W2Mo2CrC5 (Amm2)

The starting structure is that of MoC (P-6m2), with 2/5 of the Mo replaced by W and 1/5 of the Mo replaced by Cr in one ordered arrangement.

How was it computed?
The geometry is from r2SCAN (VASP, 520 eV cutoff) under symmetry constraints. Values from the machine-learned potential PET-OMat-S follow a separate relaxation.

Computing times, on virtual CPUs of a shared Intel Xeon server
Method | k-points | One run
r2SCAN (VASP) | 12×12×3 | not given
r2SCAN (GPAW) | 12×12×3 | 14 min on 8 CPUs
r2SCAN-L (VASP) | 12×12×3 | not given
TPSS (VASP) | 12×12×3 | not given
PET-OMat-S | n/a | under 1 s on 1 CPU
One run is the wall time to compute the 10-atom cell from scratch, at fixed geometry with those k-points, plus any analysis of its bands, orbitals and charges, which differs between methods.

The properties listed below are for a state with no moment on Cr. The formation energy's elemental references include diamond-cubic C. The density of states is a broadened average over interpolated bands, and can be 20% or more from the value at the Fermi level itself.

Where are the atoms?
The crystal is orthorhombic (Amm2). Its primitive cell in POSCAR format:
W2Mo2CrC5
1.0
-2.7997 0 0
0 -2.8837 -0.0003
0 1.4406 12.4177
C Cr Mo W
5 1 2 2
Direct
0.5 0.0705 0.1409
0.5 0.6627 0.3254
0.5 0.2642 0.5284
0.5 0.8671 0.7342
0.5 0.4688 0.9377
0 0.5998 0.1997
0 0.0037 0.0074
0 0.7987 0.5974
0 0.1965 0.3931
0 0.4013 0.8025

What does the calculation predict?
Formation energy (eV/atom): r2SCAN gives −0.112, PET-OMat-S gives −0.136
Volume per atom (Å³): r2SCAN gives 10.03, PET-OMat-S gives 10.07
Bulk modulus (GPa): PET-OMat-S gives 352
Density of states at E_F (states/eV per atom): r2SCAN gives 0.19

It has no band gap in r2SCAN, and the states at the Fermi level are mainly Mo d, Cr d and W d.

What is known of its stability?
At 0 K, PET-OMat-S finds no imaginary vibration in a supercell of 40 atoms.